Relaxed structures from a DFT study of interstitial Ti in AlP (F-43m)

They can include metastable forms and reference structures, such as a clean host or a free molecule. Learned potentials proposed many of the starting structures, and made any amorphous part.

A periodic cell (Al27P27Ti, charge +4), relaxed in r2SCAN:
55
Lattice="-8.2175 0 8.2175 0 8.2175 8.2175 -8.2175 8.2175 0" pbc="T T T"
Al -0.079 0.076 0.081
Al -2.667 2.664 0.077
Al -5.473 5.478 0.204
Al -2.66 0.078 2.663
Al -0.076 2.662 2.668
Al -5.467 2.756 2.76
Al -8.195 5.483 2.767
Al -2.757 5.463 2.76
Al -5.489 8.193 2.765
P -4.113 4.113 4.115
P -6.839 6.839 4.121
P -9.585 9.585 4.147
Al -5.48 0.207 5.479
Al -8.201 2.755 5.491
Al -2.759 2.757 5.472
Al -10.76 5.478 5.489
Al -5.479 5.467 5.482
Al -0.202 5.481 5.474
Al -8.196 8.191 5.474
Al -2.762 8.194 5.49
Al -5.48 10.76 5.482
P -6.848 4.112 6.848
P -4.118 6.84 6.841
P -9.567 6.876 6.882
P -12.298 9.611 6.88
P -6.872 9.566 6.875
P -9.609 12.304 6.872
Al -5.49 2.756 8.201
Al -8.201 5.463 8.202
Al -2.764 5.483 8.197
Al -10.943 8.232 8.237
Al -5.469 8.193 8.198
Al -8.224 10.951 8.227
P -9.588 4.133 9.59
P -12.298 6.876 9.614
P -6.881 6.879 9.565
P -15.035 9.586 9.593
P -9.591 9.605 9.589
P -4.14 9.585 9.586
P -12.307 12.304 9.569
P -6.87 12.304 9.612
P -9.588 15.025 9.59
Al -5.488 5.481 10.759
Al -8.236 8.234 10.942
Al -10.954 10.95 10.954
P -9.612 6.878 12.296
P -12.306 9.566 12.307
P -6.879 9.613 12.296
P -15.051 12.329 12.347
P -9.568 12.304 12.307
P -12.339 15.043 12.345
Ti -13.698 13.699 13.699
P -9.592 9.586 15.037
P -12.342 12.328 15.054
P -15.053 15.042 15.056

A periodic cell (Al27P27Ti, charge +2, net moment 2 μB), relaxed in r2SCAN with forces of up to 0.17 eV/Å left:
55
Lattice="-8.2175 0 8.2175 0 8.2175 8.2175 -8.2175 8.2175 0" pbc="T T T"
Al -0.014 0.016 0.013
Al -2.738 2.732 0.023
Al -5.522 5.503 0.019
Al -2.735 0.017 2.736
Al -0.027 2.73 2.737
Al -8.222 5.506 2.725
Al -5.51 8.238 2.734
Al -5.486 2.752 2.758
Al -2.762 5.486 2.759
P -4.125 4.123 4.123
P -6.854 6.861 4.12
P -9.606 9.6 4.128
Al -5.511 0.016 5.508
Al -8.219 2.731 5.508
Al -2.761 2.751 5.485
Al -5.485 5.489 5.486
Al -0.024 5.504 5.521
Al -8.241 8.213 5.451
Al -2.733 8.238 5.508
Al -10.859 5.593 5.596
Al -5.656 10.869 5.645
P -6.855 4.127 6.855
P -9.551 6.896 6.914
P -4.118 6.859 6.854
P -6.924 9.512 6.926
P -12.338 9.601 6.856
P -9.605 12.325 6.86
Al -5.509 2.732 8.222
Al -8.232 5.441 8.231
Al -2.723 5.505 8.225
Al -11.016 8.213 8.221
Al -5.447 8.213 8.239
Al -8.232 10.989 8.231
P -6.915 6.899 9.546
P -9.54 9.513 9.537
P -9.609 4.126 9.606
P -12.345 6.857 9.605
P -15.086 9.606 9.596
P -4.127 9.6 9.605
P -12.324 12.329 9.62
P -6.861 12.327 9.602
P -9.596 15.087 9.597
Al -10.808 10.869 10.818
Al -5.608 5.593 10.866
Al -8.223 8.213 11.011
P -9.608 6.857 12.34
P -6.858 9.6 12.333
P -12.34 9.67 12.34
Ti -12.342 12.328 12.338
P -9.614 12.331 12.325
P -12.341 15.058 12.339
P -15.07 12.328 12.355
P -9.595 9.606 15.084
P -12.357 12.328 15.058
P -15.085 15.086 15.082

A periodic cell (Al27P27Ti, net moment 2 μB), relaxed in r2SCAN with forces of up to 0.18 eV/Å left:
55
Lattice="-8.2175 0 8.2175 0 8.2175 8.2175 -8.2175 8.2175 0" pbc="T T T"
Al -2.746 5.478 2.748
Al -8.211 10.954 2.751
P -4.109 4.096 4.111
P -6.844 6.841 4.098
P -9.588 9.585 4.115
Al -8.213 8.2 5.447
Al -5.47 5.478 5.474
Al -10.951 10.95 5.488
Al -8.21 13.689 5.512
Al -10.863 5.55 5.575
Al -5.593 10.876 5.597
P -6.841 4.11 6.842
P -4.094 6.84 6.847
P -12.325 9.584 6.85
P -9.547 6.88 6.891
P -6.885 9.524 6.891
P -9.579 12.314 6.858
Al -8.219 0.021 8.218
Al -8.217 5.44 8.22
Al -10.991 8.2 8.224
Al -5.441 8.2 8.218
Al -13.687 10.956 8.225
Al -8.217 10.956 8.222
Al -2.748 10.957 8.215
Al -10.923 13.689 8.227
Al -5.512 13.691 8.214
P -6.888 6.882 9.549
P -9.594 4.11 9.597
P -12.341 6.84 9.592
P -9.548 9.524 9.553
P -15.063 9.605 9.59
P -4.109 9.585 9.592
P -12.306 12.344 9.594
P -6.856 12.317 9.583
P -9.576 15.088 9.576
Al -10.839 10.881 10.842
Al -5.572 5.551 10.865
Al -8.226 13.692 10.927
Al -13.7 8.229 10.955
Al -8.219 8.199 10.996
Al -5.485 10.949 10.953
Al -10.947 16.419 10.953
P -9.59 6.839 12.342
P -12.328 9.619 12.327
P -6.847 9.585 12.328
P -15.059 12.343 12.349
Ti -12.328 12.335 12.327
P -9.592 12.347 12.305
P -12.326 15.058 12.329
Al -10.953 8.228 13.701
Al -8.224 10.956 13.689
Al -13.703 16.419 13.706
P -9.592 9.607 15.063
P -12.351 12.345 15.064
P -15.078 15.087 15.078

A periodic cell (Al27P27Ti, charge -2), relaxed in r2SCAN with forces of up to 0.21 eV/Å left:
55
Lattice="-8.2175 0 8.2175 0 8.2175 8.2175 -8.2175 8.2175 0" pbc="T T T"
Al -5.537 5.517 0.043
Al -5.482 8.189 2.715
P -4.092 4.092 4.101
P -6.84 6.825 4.097
P -9.557 9.586 4.088
Al -10.899 5.512 5.395
Al -5.483 10.824 5.446
Al -5.465 5.459 5.474
Al -13.668 8.238 5.484
Al -8.218 8.188 5.461
Al -2.711 8.184 5.479
Al -10.932 10.931 5.47
Al -8.244 13.698 5.53
P -6.837 4.089 6.845
P -9.58 6.834 6.837
P -4.087 6.823 6.846
P -6.843 9.534 6.85
P -12.304 9.584 6.85
P -9.572 12.294 6.857
Al -10.959 2.764 8.195
Al -8.201 5.47 8.208
Al -10.947 8.196 8.203
Al -5.455 8.183 8.224
Al -0.019 8.219 8.223
Al -13.685 10.931 8.223
Al -8.195 10.925 8.211
Al -10.932 13.671 8.221
P -9.586 4.118 9.566
P -12.313 6.84 9.576
P -6.828 6.825 9.588
P -15.071 9.588 9.596
P -9.562 9.555 9.587
P -4.092 9.596 9.551
P -12.293 12.29 9.579
P -6.845 12.302 9.585
P -9.577 15.046 9.58
Al -8.213 2.762 10.946
Al -2.713 8.22 10.922
Al -5.462 10.932 10.945
Al -13.624 13.686 10.911
Al -8.213 13.678 10.941
Al -10.945 5.469 10.951
Al -8.182 8.187 10.968
Al -10.939 10.921 10.957
P -9.565 6.828 12.321
P -12.304 9.53 12.304
P -6.83 9.578 12.325
P -15.063 12.288 12.305
P -9.571 12.302 12.306
P -12.28 15.15 12.259
Al -8.211 10.932 13.69
Ti -13.681 13.682 13.692
P -12.344 12.306 15.037
P -9.604 9.597 15.061
P -15.108 15.154 15.097

A periodic cell (Al27P27Ti, charge -2, net moment 2 μB), relaxed in r2SCAN:
55
Lattice="-8.2175 0 8.2175 0 8.2175 8.2175 -8.2175 8.2175 0" pbc="T T T"
Al -5.49 5.484 0.042
Al -8.21 10.926 2.728
P -4.093 4.087 4.096
P -6.834 6.831 4.1
P -9.573 9.566 4.096
Al -10.902 5.48 5.434
Al -5.464 0.021 5.481
Al -5.463 5.455 5.47
Al -0.026 5.462 5.482
Al -8.206 8.198 5.469
Al -10.936 10.929 5.469
Al -5.47 10.917 5.451
P -6.834 4.085 6.844
P -9.567 6.833 6.845
P -4.094 6.833 6.839
P -12.307 9.581 6.846
P -6.839 9.575 6.834
P -9.579 12.31 6.845
Al -8.204 5.451 8.217
Al -10.946 8.198 8.203
Al -5.471 8.199 8.204
Al -13.678 10.931 8.222
Al -8.197 10.942 8.204
Al -10.935 13.68 8.214
Al -8.222 16.426 8.222
P -9.579 4.08 9.574
P -12.304 6.843 9.589
P -6.83 6.83 9.58
P -15.055 9.57 9.583
P -9.571 9.573 9.579
P -4.102 9.581 9.559
P -12.301 12.314 9.576
P -6.84 12.312 9.586
P -9.575 15.051 9.584
Al -10.938 5.454 10.946
Al -13.683 8.201 10.95
Al -2.725 8.213 10.928
Al -5.469 10.928 10.944
Al -13.667 13.664 10.931
Al -8.208 13.679 10.946
Al -8.194 8.197 10.954
Al -10.945 10.944 10.957
P -9.577 6.839 12.312
P -12.309 9.572 12.313
P -6.836 9.573 12.319
P -15.12 12.286 12.265
P -9.563 12.312 12.315
P -12.266 15.141 12.27
Al -10.943 8.201 13.685
Al -8.207 10.927 13.688
Ti -13.684 13.702 13.69
P -9.584 9.577 15.057
P -12.301 12.298 15.098
P -15.111 15.135 15.107
Al -10.951 10.938 16.417

A periodic cell (Al27P27Ti, charge -2, net moment 4 μB), relaxed in r2SCAN:
55
Lattice="-8.2175 0 8.2175 0 8.2175 8.2175 -8.2175 8.2175 0" pbc="T T T"
Al -5.48 5.47 0.012
Al -8.213 8.211 0.006
Al -8.208 10.917 2.728
P -4.096 4.093 4.096
P -6.834 6.837 4.1
P -9.572 9.569 4.099
Al -5.465 5.458 5.471
Al -0.017 5.467 5.476
Al -13.676 8.225 5.47
Al -8.199 8.205 5.474
Al -10.944 10.931 5.467
Al -5.464 10.925 5.47
P -6.835 4.088 6.844
P -9.57 6.835 6.839
P -4.094 6.838 6.837
P -12.312 9.582 6.84
P -6.834 9.577 6.843
P -9.58 12.312 6.837
Al -8.206 5.457 8.214
Al -10.953 8.194 8.201
Al -5.466 8.201 8.21
Al -13.677 10.933 8.22
Al -8.199 10.946 8.202
Al -2.728 10.917 8.215
Al -10.944 13.676 8.213
P -9.576 4.081 9.578
P -12.313 6.838 9.578
P -6.834 6.833 9.577
P -15.051 9.571 9.586
P -9.575 9.576 9.576
P -4.097 9.572 9.573
P -12.31 12.319 9.578
P -6.838 12.313 9.581
P -9.574 15.052 9.576
Al -10.947 5.459 10.941
Al -13.675 8.203 10.949
Al -5.466 10.931 10.943
Al -13.665 13.684 10.935
Al -8.203 13.676 10.943
Al -10.937 16.427 10.934
Al -8.195 8.195 10.952
Al -10.953 10.949 10.954
P -9.582 6.839 12.309
P -12.313 9.58 12.316
P -6.837 9.579 12.319
P -15.122 12.283 12.261
P -9.573 12.318 12.316
P -12.258 15.137 12.262
Al -10.948 8.206 13.682
Al -8.208 10.934 13.685
Ti -13.692 13.681 13.686
Al -10.934 13.682 13.681
P -9.578 9.572 15.057
P -12.258 12.285 15.119
P -15.117 15.131 15.108

A periodic cell (Al27P27Ti, charge -4, net moment 2 μB), relaxed in r2SCAN with forces of up to 0.23 eV/Å left:
55
Lattice="-8.2175 0 8.2175 0 8.2175 8.2175 -8.2175 8.2175 0" pbc="T T T"
Al -5.48 5.475 0.008
Al -8.199 10.931 2.741
P -4.093 4.092 4.098
P -6.842 6.838 4.095
P -9.574 9.571 4.096
Al -5.463 0.014 5.473
Al -5.467 5.462 5.47
Al -8.211 8.206 5.476
Al -10.93 10.93 5.472
Al -5.47 10.92 5.464
Al -8.217 13.688 5.484
P -6.841 4.093 6.843
P -9.574 6.837 6.838
P -4.092 6.838 6.844
P -12.311 9.583 6.844
P -6.833 9.576 6.84
P -9.568 12.314 6.839
Al -8.217 5.464 8.223
Al -10.946 8.195 8.206
Al -5.466 8.208 8.219
Al -13.687 10.928 8.222
Al -8.198 10.943 8.207
Al -10.938 13.666 8.217
Al -8.216 16.403 8.214
P -9.576 4.075 9.578
P -12.313 6.84 9.581
P -6.836 6.841 9.575
P -15.065 9.57 9.578
P -9.574 9.578 9.58
P -4.083 9.572 9.577
P -12.319 12.311 9.582
P -6.832 12.313 9.575
P -9.575 15.037 9.578
Al -10.931 5.462 10.938
Al -13.682 8.206 10.939
Al -5.463 10.927 10.936
Al -13.669 13.688 10.933
Al -8.212 13.665 10.943
Al -10.933 16.402 10.943
Al -8.198 8.194 10.955
Al -10.951 10.942 10.953
P -9.576 6.839 12.318
P -12.318 9.574 12.316
P -6.838 9.583 12.316
P -15.104 12.293 12.261
P -9.583 12.313 12.319
P -12.279 15.137 12.269
Al -10.937 8.206 13.683
Al -8.218 10.93 13.686
Ti -13.684 13.684 13.685
Al -10.933 13.691 13.672
P -9.578 9.573 15.061
P -12.276 12.295 15.102
P -15.096 15.137 15.098
Al -10.952 10.937 16.414

A periodic cell (Al27P27Ti, charge -4, net moment 4 μB), relaxed in r2SCAN:
55
Lattice="-8.2175 0 8.2175 0 8.2175 8.2175 -8.2175 8.2175 0" pbc="T T T"
Al -2.715 2.714 0.005
Al -8.218 8.209 0.012
Al -10.929 8.209 2.72
Al -8.218 10.928 2.717
P -4.091 4.096 4.099
P -6.831 6.838 4.103
P -9.569 9.577 4.094
Al -5.468 0.032 5.472
Al -5.463 5.447 5.472
Al -8.215 8.194 5.473
Al -10.937 10.927 5.471
Al -8.21 13.668 5.493
P -6.837 4.093 6.84
P -9.578 6.833 6.834
P -4.099 6.841 6.835
P -12.305 9.583 6.848
P -6.832 9.575 6.828
P -9.581 12.315 6.84
Al -8.218 5.452 8.215
Al -10.944 8.188 8.206
Al -5.469 8.198 8.211
Al -13.681 10.929 8.216
Al -8.196 10.943 8.195
Al -10.945 13.677 8.204
Al -5.483 13.669 8.22
P -9.576 4.095 9.577
P -12.315 6.835 9.578
P -6.835 6.833 9.575
P -15.055 9.576 9.585
P -9.575 9.577 9.578
P -4.094 9.575 9.573
P -12.31 12.318 9.573
P -6.839 12.313 9.583
P -9.577 15.046 9.579
Al -10.934 5.454 10.939
Al -13.678 8.195 10.943
Al -5.462 10.931 10.943
Al -13.665 13.671 10.941
Al -8.207 8.186 10.951
Al -10.954 10.945 10.96
Al -8.204 13.678 10.95
P -15.119 12.287 12.245
P -9.574 6.831 12.324
P -12.319 9.574 12.323
P -6.847 9.585 12.305
P -9.571 12.319 12.316
P -12.272 15.153 12.263
Al -10.936 8.199 13.685
Al -8.216 10.929 13.689
Al -13.685 10.95 13.685
Ti -13.686 13.688 13.688
Al -10.942 13.673 13.669
P -9.578 9.575 15.064
P -12.257 12.281 15.122
P -15.102 15.15 15.112

A periodic cell (Al27P27Ti, charge -3, net moment 1 μB), relaxed in r2SCAN:
55
Lattice="-8.2175 0 8.2175 0 8.2175 8.2175 -8.2175 8.2175 0" pbc="T T T"
Al -5.486 5.506 0.032
Al -8.2 10.938 2.738
P -4.091 4.088 4.1
P -6.837 6.834 4.097
P -9.573 9.571 4.095
Al -10.904 5.502 5.448
Al -5.464 5.458 5.473
Al -0.019 5.478 5.481
Al -8.21 8.203 5.471
Al -10.932 10.929 5.476
Al -5.476 10.897 5.456
P -6.835 4.085 6.844
P -9.564 6.84 6.848
P -4.089 6.835 6.842
P -12.313 9.574 6.84
P -6.84 9.57 6.841
P -9.57 12.313 6.841
Al -8.21 5.457 8.219
Al -10.947 8.197 8.205
Al -5.468 8.203 8.212
Al -13.677 10.927 8.223
Al -8.197 10.946 8.208
Al -10.932 13.672 8.219
Al -8.225 16.418 8.215
P -9.58 4.081 9.573
P -12.305 6.844 9.59
P -6.839 6.837 9.573
P -15.061 9.571 9.581
P -9.567 9.578 9.581
P -4.097 9.582 9.565
P -12.311 12.314 9.581
P -6.831 12.315 9.581
P -9.576 15.048 9.583
Al -10.935 5.458 10.942
Al -5.457 5.471 10.92
Al -13.682 8.206 10.943
Al -5.468 10.929 10.945
Al -8.211 13.672 10.942
Al -10.944 16.417 10.935
Al -8.191 8.194 10.96
Al -10.942 10.945 10.952
P -9.58 6.838 12.311
P -12.31 9.573 12.31
P -6.823 9.567 12.328
P -15.103 12.284 12.268
P -9.572 12.315 12.32
P -12.266 15.12 12.257
Al -10.939 8.205 13.682
Al -8.208 10.927 13.683
Ti -13.687 13.685 13.689
Al -13.675 16.405 13.703
P -9.588 9.584 15.056
P -12.304 12.297 15.077
P -15.12 15.123 15.114
Al -10.963 10.95 16.408

A periodic cell (Al27P27Ti, charge -3, net moment 3 μB), relaxed in r2SCAN with forces of up to 0.19 eV/Å left:
55
Lattice="-8.2175 0 8.2175 0 8.2175 8.2175 -8.2175 8.2175 0" pbc="T T T"
Al -8.199 10.927 2.732
P -4.095 4.093 4.098
P -6.838 6.84 4.098
P -9.571 9.569 4.092
Al -5.464 0.048 5.469
Al -5.467 5.466 5.471
Al -8.211 8.202 5.475
Al -10.933 10.927 5.465
Al -8.22 13.67 5.497
P -6.839 4.093 6.843
P -9.581 6.833 6.836
P -4.096 6.84 6.841
P -12.306 9.587 6.845
P -6.837 9.58 6.834
P -9.581 12.31 6.843
Al -8.215 5.458 8.215
Al -10.949 8.199 8.203
Al -5.474 8.202 8.21
Al -13.686 10.927 8.217
Al -8.201 10.94 8.202
Al -2.733 10.931 8.207
Al -10.94 13.678 8.211
Al -5.488 13.669 8.229
Al -8.21 16.413 8.218
P -9.575 4.074 9.578
P -12.312 6.832 9.577
P -6.838 6.835 9.58
P -15.053 9.566 9.583
P -9.576 9.571 9.579
P -4.092 9.567 9.572
P -12.306 12.308 9.573
P -6.844 12.307 9.584
P -9.574 15.043 9.576
Al -10.934 5.456 10.946
Al -13.674 8.201 10.949
Al -5.462 10.926 10.94
Al -13.662 13.669 10.926
Al -8.21 13.677 10.948
Al -10.936 16.411 10.94
Al -8.2 8.199 10.957
Al -10.95 10.94 10.958
P -9.568 6.834 12.322
P -12.316 9.581 12.324
P -6.846 9.588 12.31
P -15.108 12.299 12.255
P -9.569 12.309 12.315
P -12.286 15.146 12.269
Al -10.939 8.203 13.684
Al -13.687 10.944 13.689
Al -8.216 10.926 13.696
Ti -13.687 13.7 13.684
Al -10.931 13.676 13.659
P -9.581 9.569 15.067
P -12.264 12.303 15.111
P -15.086 15.146 15.098

A periodic cell (Al27P27Ti, charge -1, net moment 5 μB), relaxed in r2SCAN:
55
Lattice="-8.2175 0 8.2175 0 8.2175 8.2175 -8.2175 8.2175 0" pbc="T T T"
Al -5.466 5.464 0.021
Al -10.923 8.21 2.715
Al -8.221 10.915 2.72
P -4.097 4.094 4.101
P -6.832 6.838 4.096
P -9.575 9.568 4.105
Al -5.468 0.019 5.47
Al -10.917 5.466 5.474
Al -5.466 5.463 5.471
Al -0.019 5.465 5.468
Al -8.204 8.2 5.474
Al -10.94 10.938 5.47
Al -5.469 10.921 5.472
P -6.836 4.087 6.838
P -9.57 6.839 6.848
P -4.093 6.841 6.836
P -12.314 9.582 6.84
P -6.837 9.572 6.841
P -9.578 12.313 6.839
Al -8.205 5.458 8.21
Al -10.95 8.202 8.205
Al -5.469 8.201 8.21
Al -13.682 10.937 8.216
Al -8.199 10.948 8.203
Al -2.713 10.918 8.226
Al -10.943 13.678 8.208
Al -8.227 16.429 8.231
P -9.572 4.087 9.578
P -12.309 6.838 9.583
P -6.844 6.841 9.573
P -15.055 9.572 9.578
P -9.574 9.579 9.574
P -4.095 9.566 9.579
P -12.313 12.316 9.577
P -6.838 12.314 9.582
P -9.577 15.043 9.58
Al -10.943 5.457 10.944
Al -5.47 5.466 10.919
Al -13.677 8.206 10.945
Al -5.463 10.938 10.941
Al -8.207 13.677 10.949
Al -8.203 8.203 10.952
Al -10.948 10.945 10.951
P -9.581 6.837 12.308
P -12.315 9.578 12.318
P -6.835 9.583 12.312
P -15.117 12.273 12.255
P -9.577 12.314 12.317
P -12.261 15.12 12.259
Al -10.94 8.207 13.681
Al -8.211 10.936 13.683
Ti -13.686 13.693 13.686
P -9.575 9.573 15.058
P -12.256 12.271 15.119
P -15.112 15.12 15.114

A periodic cell (Al27P27Ti, charge +1, net moment 3 μB), relaxed in r2SCAN:
55
Lattice="-8.2175 0 8.2175 0 8.2175 8.2175 -8.2175 8.2175 0" pbc="T T T"
Al -0.014 0.01 0.012
Al -2.747 0.002 2.748
Al -5.502 8.231 2.744
Al -5.491 2.75 2.755
Al -2.756 5.483 2.755
Al -8.224 10.957 2.751
P -4.124 4.119 4.122
P -6.858 6.852 4.115
P -9.607 9.603 4.118
Al -5.498 0.002 5.498
Al -2.756 2.749 5.49
Al -5.49 5.484 5.489
Al -8.231 8.224 5.452
Al -2.746 8.231 5.499
Al -8.226 13.709 5.503
Al -10.863 5.596 5.6
Al -5.6 10.854 5.6
P -6.858 4.112 6.856
P -9.543 6.913 6.92
P -4.116 6.852 6.856
P -6.916 9.537 6.917
P -12.347 9.603 6.857
P -9.606 12.34 6.857
Al -5.496 2.74 8.238
Al -8.232 5.442 8.232
Al -11.011 8.222 8.231
Al -5.45 8.223 8.231
Al -8.231 10.999 8.23
Al -2.751 10.958 8.224
Al -10.959 13.71 8.237
Al -5.504 13.71 8.225
P -6.92 6.914 9.541
P -9.545 9.537 9.545
P -9.607 4.109 9.607
P -12.35 6.852 9.606
P -15.083 9.599 9.597
P -4.117 9.603 9.607
P -12.333 12.339 9.616
P -6.859 12.341 9.605
P -9.599 15.084 9.597
Al -5.599 5.596 10.862
Al -10.862 10.855 10.86
Al -8.231 8.222 11.011
Al -8.238 13.711 10.958
P -9.608 6.852 12.347
P -12.342 9.614 12.337
P -6.858 9.603 12.345
P -15.062 12.339 12.347
Ti -12.342 12.345 12.338
P -9.62 12.341 12.331
P -12.34 15.061 12.34
Al -8.239 10.959 13.712
P -9.601 9.599 15.08
P -12.349 12.341 15.062
P -15.082 15.082 15.08

A periodic cell (Al27P27Ti, charge +3, net moment 1 μB), relaxed in r2SCAN with forces of up to 0.13 eV/Å left:
55
Lattice="-8.2175 0 8.2175 0 8.2175 8.2175 -8.2175 8.2175 0" pbc="T T T"
Al -0.072 0.065 0.073
Al -2.689 2.698 0.059
Al -5.476 5.494 0.177
Al -2.673 0.064 2.669
Al -0.059 2.692 2.679
Al -5.468 2.748 2.759
Al -8.197 5.474 2.765
Al -2.755 5.463 2.76
Al -5.487 8.197 2.762
P -4.114 4.111 4.116
P -6.843 6.84 4.119
P -9.583 9.589 4.138
Al -5.489 0.135 5.474
Al -8.203 2.75 5.494
Al -2.757 2.749 5.472
Al -10.787 5.493 5.485
Al -5.479 5.472 5.48
Al -0.158 5.5 5.47
Al -8.201 8.197 5.473
Al -2.757 8.199 5.493
Al -5.481 10.777 5.483
P -6.845 4.113 6.845
P -4.117 6.84 6.843
P -9.564 6.88 6.884
P -12.314 9.6 6.865
P -6.874 9.561 6.877
P -9.603 12.309 6.86
Al -5.489 2.753 8.202
Al -8.201 5.465 8.204
Al -2.763 5.475 8.198
Al -10.95 8.233 8.229
Al -5.468 8.198 8.203
Al -8.224 10.955 8.223
P -9.588 4.141 9.589
P -12.293 6.879 9.616
P -6.884 6.883 9.564
P -15.036 9.588 9.594
P -9.593 9.606 9.586
P -4.137 9.59 9.584
P -12.318 12.31 9.576
P -6.864 12.301 9.609
P -9.588 15.017 9.59
Al -5.494 5.5 10.8
Al -8.234 8.235 10.945
Al -10.957 10.954 10.955
P -9.613 6.882 12.297
P -12.303 9.562 12.306
P -6.875 9.605 12.306
P -15.051 12.294 12.346
P -9.57 12.301 12.315
P -12.295 15.039 12.319
Ti -13.698 13.701 13.698
P -9.595 9.592 15.044
P -12.338 12.313 15.057
P -15.078 15.039 15.103

A periodic cell (Al27P27Ti, charge +2, net moment 2 μB), relaxed in r2SCAN:
55
Lattice="-8.2175 0 8.2175 0 8.2175 8.2175 -8.2175 8.2175 0" pbc="T T T"
Al -5.498 5.484 0.016
Al -2.753 0.002 2.756
Al -2.742 5.488 2.76
Al -8.227 10.96 2.773
P -4.097 4.089 4.102
P -6.799 6.88 4.072
P -9.61 9.591 4.12
Ti -8.231 5.491 5.493
Al -5.344 5.513 5.452
Al -2.74 8.208 5.486
Al -8.222 8.298 5.488
Al -10.954 10.964 5.5
Al -5.504 10.958 5.49
Al -8.231 13.691 5.497
P -12.354 9.609 6.848
P -6.862 4.105 6.858
P -9.657 6.878 6.92
P -4.104 6.87 6.88
P -6.851 9.588 6.873
P -9.597 12.327 6.865
Al -5.487 8.222 8.24
Al -2.756 10.946 8.242
Al -8.233 10.958 8.22
Al -10.959 13.689 8.22
Al -8.22 16.417 8.227
Al -11.023 8.299 8.285
Al -13.672 10.937 8.275
Al -8.277 5.519 8.377
P -9.617 4.088 9.624
P -12.34 6.848 9.604
P -6.845 6.867 9.622
P -15.098 9.606 9.589
P -9.583 9.606 9.618
P -4.12 9.585 9.607
P -6.844 12.305 9.587
P -12.343 12.357 9.602
P -9.619 15.082 9.587
Al -8.187 13.733 10.836
Al -13.659 8.297 10.92
Al -11.011 10.94 10.929
Al -8.239 8.207 10.984
Al -5.484 10.947 10.969
Al -13.723 13.689 10.989
P -9.595 6.847 12.346
P -6.841 9.565 12.327
P -15.082 12.327 12.348
P -9.598 12.309 12.349
P -12.357 15.084 12.33
P -12.323 9.606 12.357
Al -8.235 10.799 13.71
Al -13.719 16.424 13.725
Al -11.114 13.726 13.755
P -9.615 9.562 15.105
P -12.364 12.303 15.106
P -15.079 15.059 15.081

A periodic cell (Al27P27Ti, net moment 2 μB), relaxed in r2SCAN:
55
Lattice="-8.2175 0 8.2175 0 8.2175 8.2175 -8.2175 8.2175 0" pbc="T T T"
Al -5.49 8.198 2.729
Al -8.265 10.815 2.698
Al -2.778 5.487 2.753
P -4.125 4.105 4.097
P -6.862 6.837 4.094
P -9.622 9.55 4.103
Al -2.753 2.732 5.454
Al -5.489 5.472 5.467
Al -0.115 5.533 5.523
Al -8.226 8.202 5.462
Al -2.802 8.266 5.502
Al -5.484 10.958 5.473
P -6.851 4.097 6.831
P -9.606 6.847 6.823
P -4.133 6.846 6.838
P -12.337 9.571 6.824
P -6.875 9.609 6.81
P -9.621 12.319 6.832
Al -8.208 5.491 8.146
Al -5.485 2.72 8.195
Al -2.758 5.475 8.194
Al -10.963 8.204 8.205
Al -0.023 8.197 8.188
Al -5.474 8.26 8.163
Al -8.24 10.957 8.198
Al -5.502 13.697 8.206
P -9.613 4.058 9.535
P -6.794 6.914 9.503
P -12.335 6.84 9.574
P -15.067 9.551 9.551
P -9.605 9.588 9.562
P -4.12 9.601 9.565
P -12.325 12.306 9.555
P -6.866 12.323 9.565
P -9.603 15.057 9.563
Al -5.386 5.526 10.87
Al -8.247 8.25 10.939
Al -2.758 8.207 10.919
Al -10.967 10.946 10.942
Al -5.492 10.958 10.937
Al -8.234 13.688 10.937
Ti -8.208 5.486 10.97
P -12.367 9.607 12.304
P -6.859 9.588 12.3
P -15.066 12.294 12.27
P -9.598 12.318 12.308
P -12.327 15.075 12.313
P -9.682 6.955 12.372
Al -5.5 8.209 13.666
Al -8.228 10.948 13.678
Al -10.964 13.687 13.671
P -12.35 12.343 15.044
P -15.082 15.058 15.036
P -9.599 9.599 15.059
Al -10.991 10.95 16.391
